Relaxed structures: TlPbI3

Shear strain was applied to TlPbI3 between [001] and [100]. The strain is the decrease of the right angle between them, in hundredths of a radian. Indices refer to the conventional cell of the ordered crystal (Cmcm). Only the atoms relaxed in the strained cells.

TlPbI3 (Cmcm), relaxed in PBE:
{"group": "Cmcm", "cell": {"a": 4.695, "b": 15.498, "c": 11.988}, "sites": [["I", "4c", 0, 0.0823, 0.25], ["I", "8f", 0, 0.3601, 0.0578], ["Pb", "4a", 0, 0, 0], ["Tl", "4c", 0, 0.251, 0.75]]}

TlPbI3 (Cmcm), +1.5% shear strain between [001] and [100], relaxed in PBE:
{"group": "C2/c", "cell": {"a": 4.696, "b": 15.498, "c": 11.988, "beta": 90.86}, "sites": [["I", "4e", 0, 0.0822, 0.25], ["I", "8f", 0.0018, 0.3601, 0.0577], ["Pb", "4a", 0, 0, 0], ["Tl", "4e", 0, 0.251, 0.75]]}

TlPbI3 (Cmcm), +3% shear strain between [001] and [100], relaxed in PBE:
{"group": "C2/c", "cell": {"a": 4.696, "b": 15.498, "c": 11.99, "beta": 91.72}, "sites": [["I", "4e", 0, 0.0821, 0.25], ["I", "8f", 0.0037, 0.36, 0.0576], ["Pb", "4a", 0, 0, 0], ["Tl", "4e", 0, 0.2513, 0.75]]}

TlPbI3 (Cmcm), +4.5% shear strain between [001] and [100], relaxed in PBE:
{"group": "C2/c", "cell": {"a": 4.697, "b": 15.498, "c": 11.991, "beta": 92.58}, "sites": [["I", "4e", 0, 0.0818, 0.25], ["I", "8f", 0.0056, 0.36, 0.0575], ["Pb", "4a", 0, 0, 0], ["Tl", "4e", 0, 0.2518, 0.75]]}

TlPbI3 (Cmcm), +4.5% shear strain between [001] and [100], relaxed in r2SCAN:
{"group": "C2/c", "cell": {"a": 4.663, "b": 15.229, "c": 11.905, "beta": 92.58}, "sites": [["I", "4e", 0, 0.0808, 0.25], ["I", "8f", 0.0046, 0.3584, 0.0577], ["Pb", "4a", 0, 0, 0], ["Tl", "4e", 0, 0.2501, 0.75]]}
